Relaxed structures: C18H12P4

Hydrostatic pressure was applied to C18H12P4. The atoms and the lattice relaxed at each pressure.

C18H12P4 (P-1), relaxed in HSE06+D3 (VASP):
{"group": "P-1", "cell": {"a": 5.412, "b": 8.585, "c": 10.156, "alpha": 83.23, "beta": 89.46, "gamma": 73.37}, "sites": [["C", "2i", 0.0556, 0.3109, 0.6752], ["C", "2i", 0.2299, 0.3616, 0.8884], ["C", "2i", 0.2505, 0.2718, 0.7798], ["C", "2i", 0.2748, 0.6855, 0.5567], ["C", "2i", 0.3401, 0.9043, 0.1272], ["C", "2i", 0.3649, 0.8149, 0.0203], ["C", "2i", 0.3822, 0.5576, 0.4817], ["C", "2i", 0.4188, 0.3183, 0.9873], ["C", "2i", 0.4702, 0.1382, 0.774], ["H", "2i", 0.0635, 0.4668, 0.8938], ["H", "2i", 0.0979, 0.2319, 0.5967], ["H", "2i", 0.1731, 0.0085, 0.1333], ["H", "2i", 0.2175, 0.8485, 0.9425], ["H", "2i", 0.3999, 0.388, 0.071], ["H", "2i", 0.4908, 0.0683, 0.6903], ["P", "2i", 0.137, 0.8296, 0.634], ["P", "2i", 0.2212, 0.537, 0.3312]]}

C18H12P4 (P-1), relaxed in r2SCAN+D3(BJ) (our DFT code):
{"group": "P-1", "cell": {"a": 5.33, "b": 8.393, "c": 10.02, "alpha": 82.3, "beta": 87.99, "gamma": 74.14}, "sites": [["C", "2i", 0.0622, 0.3087, 0.6743], ["C", "2i", 0.2301, 0.3626, 0.8893], ["C", "2i", 0.2549, 0.2704, 0.7796], ["C", "2i", 0.2725, 0.6884, 0.5571], ["C", "2i", 0.3335, 0.9062, 0.126], ["C", "2i", 0.3627, 0.8146, 0.0183], ["C", "2i", 0.3804, 0.5586, 0.4823], ["C", "2i", 0.4177, 0.3198, 0.9893], ["C", "2i", 0.4779, 0.135, 0.7742], ["H", "2i", 0.0616, 0.4688, 0.8943], ["H", "2i", 0.1067, 0.2279, 0.5956], ["H", "2i", 0.1644, 0.0114, 0.1318], ["H", "2i", 0.2168, 0.8474, 0.9396], ["H", "2i", 0.3956, 0.3908, 0.0737], ["H", "2i", 0.4987, 0.9366, 0.31], ["P", "2i", 0.1269, 0.837, 0.6338], ["P", "2i", 0.2181, 0.5355, 0.3321]]}

C18H12P4 (P-1), at 1 GPa, relaxed in HSE06+D3 (VASP):
{"group": "P-1", "cell": {"a": 5.366, "b": 7.86, "c": 10.042, "alpha": 97.48, "beta": 90.14, "gamma": 105.26}, "sites": [["C", "2i", 0.0647, 0.6927, 0.6748], ["C", "2i", 0.2211, 0.6424, 0.8964], ["C", "2i", 0.2567, 0.7322, 0.7829], ["C", "2i", 0.2679, 0.308, 0.5599], ["C", "2i", 0.3229, 0.0976, 0.1222], ["C", "2i", 0.3612, 0.1884, 0.0116], ["C", "2i", 0.3793, 0.4411, 0.4827], ["C", "2i", 0.4087, 0.6822, 0.998], ["C", "2i", 0.4882, 0.8641, 0.7763], ["H", "2i", 0.0431, 0.5401, 0.903], ["H", "2i", 0.1121, 0.7732, 0.5936], ["H", "2i", 0.1451, 0.9961, 0.1295], ["H", "2i", 0.2141, 0.159, 0.9321], ["H", "2i", 0.3794, 0.6126, 0.0853], ["H", "2i", 0.4803, 0.0653, 0.3107], ["P", "2i", 0.1176, 0.1595, 0.639], ["P", "2i", 0.2169, 0.4648, 0.3309]]}

C18H12P4 (P-1), at 1 GPa, relaxed in rVV10 (our DFT code):
{"group": "P-1", "cell": {"a": 5.364, "b": 7.649, "c": 9.983, "alpha": 82.21, "beta": 89.97, "gamma": 75.61}, "sites": [["C", "2i", 0.0753, 0.3031, 0.6731], ["C", "2i", 0.2216, 0.3551, 0.8994], ["C", "2i", 0.2637, 0.2645, 0.7833], ["C", "2i", 0.2673, 0.6926, 0.5643], ["C", "2i", 0.3134, 0.9022, 0.1186], ["C", "2i", 0.3584, 0.8104, 0.006], ["C", "2i", 0.3774, 0.5602, 0.4848], ["C", "2i", 0.4067, 0.3173, 0.0033], ["C", "2i", 0.4999, 0.1334, 0.7774], ["H", "2i", 0.0408, 0.4565, 0.9054], ["H", "2i", 0.1259, 0.2231, 0.5898], ["H", "2i", 0.1321, 0.002, 0.1258], ["H", "2i", 0.2133, 0.8371, 0.9247], ["H", "2i", 0.3723, 0.3867, 0.0924], ["H", "2i", 0.4636, 0.9384, 0.3109], ["P", "2i", 0.1058, 0.8426, 0.6452], ["P", "2i", 0.211, 0.5371, 0.331]]}

C18H12P4 (P-1), at 1 GPa, relaxed in r2SCAN+D3(BJ) (our DFT code):
{"group": "P-1", "cell": {"a": 5.356, "b": 7.659, "c": 9.961, "alpha": 81.6, "beta": 89.75, "gamma": 75.3}, "sites": [["C", "2i", 0.0729, 0.3046, 0.6729], ["C", "2i", 0.2198, 0.3568, 0.8972], ["C", "2i", 0.2613, 0.2659, 0.7826], ["C", "2i", 0.2669, 0.6928, 0.5621], ["C", "2i", 0.3169, 0.9015, 0.1195], ["C", "2i", 0.361, 0.8092, 0.0085], ["C", "2i", 0.3775, 0.56, 0.484], ["C", "2i", 0.4051, 0.3188, 0.0003], ["C", "2i", 0.4963, 0.1343, 0.7773], ["H", "2i", 0.0395, 0.4584, 0.9028], ["H", "2i", 0.1243, 0.2251, 0.5904], ["H", "2i", 0.1362, 0.0014, 0.1263], ["H", "2i", 0.2159, 0.8361, 0.9279], ["H", "2i", 0.3719, 0.3886, 0.0883], ["H", "2i", 0.4682, 0.9371, 0.31], ["P", "2i", 0.1095, 0.8426, 0.642], ["P", "2i", 0.213, 0.5371, 0.3319]]}

C18H12P4 (P-1), at 2 GPa, relaxed in HSE06+D3 (VASP):
{"group": "P-1", "cell": {"a": 5.278, "b": 7.427, "c": 10.012, "alpha": 96.7, "beta": 91.17, "gamma": 103.51}, "sites": [["C", "2i", 0.0727, 0.6972, 0.6732], ["C", "2i", 0.2141, 0.6503, 0.902], ["C", "2i", 0.2619, 0.7368, 0.7845], ["C", "2i", 0.2667, 0.3053, 0.5647], ["C", "2i", 0.3105, 0.1035, 0.1181], ["C", "2i", 0.3595, 0.1936, 0.0048], ["C", "2i", 0.378, 0.4398, 0.4841], ["C", "2i", 0.4, 0.685, 0.0059], ["C", "2i", 0.4979, 0.1366, 0.2224], ["H", "2i", 0.027, 0.5554, 0.9096], ["H", "2i", 0.1238, 0.7763, 0.589], ["H", "2i", 0.1243, 0.0084, 0.1261], ["H", "2i", 0.2127, 0.1705, 0.9239], ["H", "2i", 0.3623, 0.618, 0.0963], ["H", "2i", 0.4578, 0.0672, 0.3118], ["P", "2i", 0.1068, 0.1586, 0.6472], ["P", "2i", 0.2111, 0.4629, 0.3307]]}

C18H12P4 (P-1), at 2 GPa, relaxed in rVV10 (our DFT code):
{"group": "P-1", "cell": {"a": 5.281, "b": 7.268, "c": 10.011, "alpha": 96.71, "beta": 91.14, "gamma": 102.78}, "sites": [["C", "2i", 0.0813, 0.7007, 0.6725], ["C", "2i", 0.2157, 0.6507, 0.9038], ["C", "2i", 0.2663, 0.3031, 0.5667], ["C", "2i", 0.2671, 0.7393, 0.7851], ["C", "2i", 0.3037, 0.1021, 0.1148], ["C", "2i", 0.3566, 0.1943, 0.0007], ["C", "2i", 0.3769, 0.438, 0.4854], ["C", "2i", 0.4002, 0.6843, 0.0093], ["C", "2i", 0.4898, 0.1331, 0.2206], ["H", "2i", 0.0282, 0.5545, 0.9104], ["H", "2i", 0.1152, 0.0075, 0.1226], ["H", "2i", 0.1358, 0.779, 0.5867], ["H", "2i", 0.2113, 0.1735, 0.9186], ["H", "2i", 0.3598, 0.6162, 0.1003], ["H", "2i", 0.4475, 0.0615, 0.3103], ["P", "2i", 0.0926, 0.157, 0.6502], ["P", "2i", 0.2073, 0.4619, 0.3305]]}

C18H12P4 (P-1), at 2 GPa, relaxed in r2SCAN+D3(BJ) (our DFT code):
{"group": "P-1", "cell": {"a": 5.263, "b": 7.302, "c": 9.942, "alpha": 97.65, "beta": 90.74, "gamma": 102.97}, "sites": [["C", "2i", 0.0799, 0.6989, 0.6721], ["C", "2i", 0.2149, 0.6499, 0.9025], ["C", "2i", 0.266, 0.7378, 0.7846], ["C", "2i", 0.2672, 0.3041, 0.5652], ["C", "2i", 0.3059, 0.1036, 0.115], ["C", "2i", 0.3583, 0.195, 0.0019], ["C", "2i", 0.3768, 0.4386, 0.4848], ["C", "2i", 0.3992, 0.684, 0.0078], ["C", "2i", 0.4919, 0.1351, 0.2207], ["H", "2i", 0.0273, 0.5543, 0.9088], ["H", "2i", 0.1183, 0.0093, 0.1223], ["H", "2i", 0.1346, 0.7764, 0.5869], ["H", "2i", 0.2132, 0.1738, 0.9201], ["H", "2i", 0.3597, 0.6166, 0.0982], ["H", "2i", 0.4499, 0.0648, 0.31], ["P", "2i", 0.1007, 0.1568, 0.6478], ["P", "2i", 0.208, 0.4612, 0.3314]]}

C18H12P4 (P-1), at 3 GPa, relaxed in HSE06+D3 (VASP):
{"group": "P-1", "cell": {"a": 5.218, "b": 7.119, "c": 9.991, "alpha": 96.0, "beta": 91.83, "gamma": 102.44}, "sites": [["C", "2i", 0.0781, 0.7007, 0.6719], ["C", "2i", 0.2114, 0.6537, 0.9042], ["C", "2i", 0.2656, 0.3013, 0.5672], ["C", "2i", 0.266, 0.7396, 0.7849], ["C", "2i", 0.3027, 0.1055, 0.1153], ["C", "2i", 0.3578, 0.1962, 0.0009], ["C", "2i", 0.3775, 0.4383, 0.4848], ["C", "2i", 0.396, 0.6861, 0.0099], ["C", "2i", 0.489, 0.1356, 0.2215], ["H", "2i", 0.02, 0.5615, 0.9117], ["H", "2i", 0.1124, 0.013, 0.1229], ["H", "2i", 0.1313, 0.78, 0.5861], ["H", "2i", 0.2117, 0.1767, 0.9187], ["H", "2i", 0.3534, 0.6203, 0.1019], ["H", "2i", 0.4445, 0.0651, 0.3118], ["P", "2i", 0.0936, 0.1598, 0.6526], ["P", "2i", 0.2072, 0.4623, 0.3307]]}

C18H12P4 (P-1), at 3 GPa, relaxed in r2SCAN+D3(BJ) (our DFT code):
{"group": "P-1", "cell": {"a": 5.22, "b": 7.0, "c": 9.935, "alpha": 96.97, "beta": 91.49, "gamma": 102.11}, "sites": [["C", "2i", 0.0848, 0.7025, 0.6713], ["C", "2i", 0.2118, 0.6533, 0.9048], ["C", "2i", 0.2654, 0.3, 0.5672], ["C", "2i", 0.2693, 0.7405, 0.7853], ["C", "2i", 0.2989, 0.1061, 0.1124], ["C", "2i", 0.3573, 0.1979, 0.9981], ["C", "2i", 0.3762, 0.4371, 0.4855], ["C", "2i", 0.3948, 0.6851, 0.0116], ["C", "2i", 0.4839, 0.1344, 0.2196], ["H", "2i", 0.0199, 0.561, 0.9111], ["H", "2i", 0.1071, 0.0149, 0.1195], ["H", "2i", 0.1421, 0.7794, 0.5847], ["H", "2i", 0.2128, 0.1805, 0.9154], ["H", "2i", 0.351, 0.6189, 0.1034], ["H", "2i", 0.4384, 0.0631, 0.3096], ["P", "2i", 0.0858, 0.1584, 0.6524], ["P", "2i", 0.2048, 0.461, 0.3315]]}
